Relaxed structures: Sc2AlN3

One point defect at a time was put into Sc2AlN3: N vacancy (next to 4 Al and 2 Sc); Sc vacancy; Al-on-Sc antisite. The perfect cell has 30 atoms. Its lattice was held, and the atoms relaxed.

A neutral N vacancy (next to 4 Al and 2 Sc) in Sc2AlN3 (I4/mmm), 30-atom cell, relaxed in PBE (VASP):
{"group": "I4/m", "cell": {"a": 6.998, "c": 13.075}, "sites": [["Al", "2a", 0, 0, 0], ["Al", "8h", 0.1346, 0.6838, 0.5], ["N", "4e", 0, 0, 0.171], ["N", "8h", 0.0894, 0.7206, 0], ["N", "16i", 0.1011, 0.7003, 0.3455], ["Sc", "4e", 0, 0, 0.3414], ["Sc", "16i", 0.099, 0.7011, 0.1645]]}

A neutral Sc vacancy in Sc2AlN3 (I4/mmm), 30-atom cell, spin-polarized, relaxed in PBE (VASP):
29
Lattice="6.2588 -3.1294 0 -3.1294 -6.2588 0 -1.5647 4.6941 -6.5377" pbc="T T T"
Al -1.465 -1.74 -6.491
N 0.067 -0.267 -6.535
N -3.471 -0.017 -6.522
N 3.252 0.21 -6.517
Al 1.675 1.636 -6.492
Al -1.548 1.917 -6.483
N 0.141 3.051 -6.525
Al 1.381 -4.506 -6.415
Al 1.369 -1.738 -6.444
N -1.667 -1.486 -4.486
N 1.486 1.473 -4.465
N -1.576 1.582 -4.536
N 1.637 -4.764 -4.398
Sc -3.032 -3.136 -4.385
Sc 3.039 -3.105 -4.435
N 1.637 -1.477 -4.425
Sc -0.032 -0.078 -4.444
Sc 3.124 0.107 -4.375
Sc 1.52 -1.577 -2.165
Sc 4.684 -1.573 -2.21
N -0.03 -0.009 -2.177
N -0.022 -6.257 -2.074
N 3.13 -6.273 -2.14
Sc -1.56 -4.673 -2.07
Sc 1.533 -4.661 -2.097
N 3.117 -3.136 -2.102
Sc -1.558 -1.585 -2.146
N -0.018 -3.123 -1.814
N 1.5 -7.848 -0.061

A neutral Al-on-Sc antisite in Sc2AlN3 (I4/mmm), 30-atom cell, relaxed in PBE (VASP):
{"group": "I4", "cell": {"a": 6.998, "c": 13.075}, "sites": [["Al", "2a", 0, 0, 0.1989], ["Al", "2a", 0, 0, 0.542], ["Al", "8c", 0.1016, 0.7002, 0.6993], ["N", "2a", 0, 0, 0.0388], ["N", "2a", 0, 0, 0.3643], ["N", "2a", 0, 0, 0.6935], ["N", "8c", 0.0966, 0.7026, 0.1999], ["N", "8c", 0.0973, 0.7092, 0.5417], ["N", "8c", 0.0999, 0.7003, 0.8588], ["Sc", "2a", 0, 0, 0.8599], ["Sc", "8c", 0.0988, 0.7023, 0.3635], ["Sc", "8c", 0.1014, 0.699, 0.0374]]}
